Relaxed structures: TiSiO4

A uniaxial stress strained TiSiO4 along [010]. Positive strain is tensile. Indices refer to the conventional cell of the ordered crystal (P2). The atoms and the rest of the lattice relaxed, so that the only stress is the imposed one.

TiSiO4 (P2), unstable to distortion according to a learned potential, relaxed in r2SCAN:
{"group": "P2", "cell": {"a": 5.244, "b": 9.455, "c": 5.914, "beta": 91.07}, "sites": [["O", "1a", 0, 0.1963, 0], ["O", "1a", 0, 0.8072, 0], ["O", "1c", 0.5, 0.2791, 0], ["O", "1c", 0.5, 0.7308, 0], ["O", "2e", 0.1769, 0.624, 0.2978], ["O", "2e", 0.2077, 0.3991, 0.6471], ["O", "2e", 0.3108, 0.0819, 0.6405], ["O", "2e", 0.3267, 0.8878, 0.3273], ["Si", "1d", 0.5, 0.981, 0.5], ["Si", "2e", 0.2509, 0.7628, 0.152], ["Ti", "1b", 0, 0.5198, 0.5], ["Ti", "2e", 0.2479, 0.2374, 0.8078]]}

TiSiO4 (P2), unstable to distortion according to a learned potential, relaxed in PBEsol:
{"group": "P2", "cell": {"a": 5.263, "b": 9.47, "c": 5.919, "beta": 91.17}, "sites": [["O", "1a", 0, 0.1969, 0], ["O", "1a", 0, 0.8059, 0], ["O", "1c", 0.5, 0.2775, 0], ["O", "1c", 0.5, 0.7287, 0], ["O", "2e", 0.1785, 0.6237, 0.3011], ["O", "2e", 0.2046, 0.3993, 0.6502], ["O", "2e", 0.31, 0.0833, 0.6399], ["O", "2e", 0.3272, 0.8888, 0.3258], ["Si", "1d", 0.5, 0.9821, 0.5], ["Si", "2e", 0.2516, 0.762, 0.1525], ["Ti", "1b", 0, 0.5195, 0.5], ["Ti", "2e", 0.2471, 0.2376, 0.8086]]}

TiSiO4 (P2), -1.2% uniaxial strain along [010], relaxed in r2SCAN:
{"group": "P2", "cell": {"a": 5.253, "b": 9.342, "c": 5.91, "beta": 90.15}, "sites": [["O", "1a", 0, 0.1852, 0], ["O", "1a", 0, 0.7937, 0], ["O", "1c", 0.5, 0.2621, 0], ["O", "1c", 0.5, 0.7071, 0], ["O", "2e", 0.1627, 0.381, 0.7176], ["O", "2e", 0.2206, 0.6051, 0.3721], ["O", "2e", 0.313, 0.1177, 0.6584], ["O", "2e", 0.325, 0.923, 0.3414], ["Si", "1d", 0.5, 0.024, 0.5], ["Si", "2e", 0.2446, 0.2358, 0.849], ["Ti", "1b", 0, 0.4837, 0.5], ["Ti", "2e", 0.2568, 0.7594, 0.1908]]}

TiSiO4 (P2), -1.2% uniaxial strain along [010], relaxed in PBEsol:
{"group": "P2", "cell": {"a": 5.272, "b": 9.357, "c": 5.956, "beta": 91.15}, "sites": [["O", "1a", 0, 0.197, 0], ["O", "1a", 0, 0.8069, 0], ["O", "1c", 0.5, 0.2785, 0], ["O", "1c", 0.5, 0.729, 0], ["O", "2e", 0.1777, 0.6222, 0.2984], ["O", "2e", 0.2066, 0.3998, 0.6491], ["O", "2e", 0.3097, 0.083, 0.6402], ["O", "2e", 0.3267, 0.8887, 0.326], ["Si", "1d", 0.5, 0.9818, 0.5], ["Si", "2e", 0.2513, 0.762, 0.1512], ["Ti", "1b", 0, 0.5197, 0.5], ["Ti", "2e", 0.2474, 0.2378, 0.8101]]}

TiSiO4 (P2), -2.4% uniaxial strain along [010], relaxed in r2SCAN:
{"group": "P2", "cell": {"a": 5.262, "b": 9.229, "c": 5.901, "beta": 90.85}, "sites": [["O", "1a", 0, 0.18, 0], ["O", "1a", 0, 0.7883, 0], ["O", "1c", 0.5, 0.2579, 0], ["O", "1c", 0.5, 0.6979, 0], ["O", "2e", 0.154, 0.3843, 0.7271], ["O", "2e", 0.2273, 0.608, 0.3836], ["O", "2e", 0.3052, 0.1214, 0.6496], ["O", "2e", 0.3345, 0.9259, 0.3304], ["Si", "1d", 0.5, 0.027, 0.5], ["Si", "2e", 0.2409, 0.2349, 0.8499], ["Ti", "1b", 0, 0.4858, 0.5], ["Ti", "2e", 0.262, 0.7572, 0.1893]]}

TiSiO4 (P2), -2.4% uniaxial strain along [010], relaxed in PBEsol:
{"group": "P2", "cell": {"a": 5.281, "b": 9.244, "c": 5.992, "beta": 91.08}, "sites": [["O", "1a", 0, 0.1976, 0], ["O", "1a", 0, 0.8086, 0], ["O", "1c", 0.5, 0.2802, 0], ["O", "1c", 0.5, 0.7299, 0], ["O", "2e", 0.1759, 0.6204, 0.2948], ["O", "2e", 0.2093, 0.4, 0.6468], ["O", "2e", 0.3102, 0.0823, 0.6415], ["O", "2e", 0.3252, 0.8884, 0.3271], ["Si", "1d", 0.5, 0.9813, 0.5], ["Si", "2e", 0.2507, 0.7621, 0.1499], ["Ti", "1b", 0, 0.5197, 0.5], ["Ti", "2e", 0.2481, 0.2382, 0.8116]]}

TiSiO4 (P2), -3.6% uniaxial strain along [010], relaxed in r2SCAN:
{"group": "P2", "cell": {"a": 5.27, "b": 9.115, "c": 5.892, "beta": 91.36}, "sites": [["O", "1a", 0, 0.1757, 0], ["O", "1a", 0, 0.7846, 0], ["O", "1c", 0.5, 0.2546, 0], ["O", "1c", 0.5, 0.6904, 0], ["O", "2e", 0.1475, 0.387, 0.7347], ["O", "2e", 0.2319, 0.6102, 0.3921], ["O", "2e", 0.2994, 0.1243, 0.6427], ["O", "2e", 0.3424, 0.9279, 0.3221], ["Si", "1d", 0.5, 0.0293, 0.5], ["Si", "2e", 0.2382, 0.2341, 0.8507], ["Ti", "1b", 0, 0.4872, 0.5], ["Ti", "2e", 0.2659, 0.7554, 0.1878]]}

TiSiO4 (P2), -3.6% uniaxial strain along [010], relaxed in PBEsol:
{"group": "P2", "cell": {"a": 5.29, "b": 9.13, "c": 5.949, "beta": 90.74}, "sites": [["O", "1a", 0, 0.1797, 0], ["O", "1a", 0, 0.7877, 0], ["O", "1c", 0.5, 0.2591, 0], ["O", "1c", 0.5, 0.6987, 0], ["O", "2e", 0.1546, 0.3863, 0.7268], ["O", "2e", 0.2262, 0.6073, 0.3812], ["O", "2e", 0.3049, 0.1206, 0.6507], ["O", "2e", 0.3327, 0.925, 0.3312], ["Si", "1d", 0.5, 0.0262, 0.5], ["Si", "2e", 0.2413, 0.2355, 0.8508], ["Ti", "1b", 0, 0.4857, 0.5], ["Ti", "2e", 0.2609, 0.7567, 0.187]]}

TiSiO4 (P2), -3.6% uniaxial strain along [010], other dimensions held, relaxed in r2SCAN:
{"group": "P2", "cell": {"a": 5.243, "b": 9.115, "c": 5.915, "beta": 91.21}, "sites": [["O", "1a", 0, 0.2076, 0], ["O", "1a", 0, 0.8198, 0], ["O", "1c", 0.5, 0.3009, 0], ["O", "1c", 0.5, 0.7377, 0], ["O", "2e", 0.1603, 0.6133, 0.2732], ["O", "2e", 0.228, 0.3954, 0.6214], ["O", "2e", 0.309, 0.8803, 0.3438], ["O", "2e", 0.3278, 0.0761, 0.6614], ["Si", "1d", 0.5, 0.9763, 0.5], ["Si", "2e", 0.2453, 0.7625, 0.1481], ["Ti", "1b", 0, 0.5183, 0.5], ["Ti", "2e", 0.2548, 0.2419, 0.8112]]}

TiSiO4 (P2), -3.6% uniaxial strain along [010], other dimensions held, relaxed in PBEsol:
{"group": "P2", "cell": {"a": 5.263, "b": 9.13, "c": 5.92, "beta": 91.23}, "sites": [["O", "1a", 0, 0.2078, 0], ["O", "1a", 0, 0.8187, 0], ["O", "1c", 0.5, 0.2983, 0], ["O", "1c", 0.5, 0.7354, 0], ["O", "2e", 0.1624, 0.6132, 0.2767], ["O", "2e", 0.2256, 0.396, 0.6251], ["O", "2e", 0.3095, 0.8819, 0.342], ["O", "2e", 0.3253, 0.0774, 0.66], ["Si", "1d", 0.5, 0.9775, 0.5], ["Si", "2e", 0.246, 0.7619, 0.1484], ["Ti", "1b", 0, 0.5178, 0.5], ["Ti", "2e", 0.2538, 0.2418, 0.8119]]}
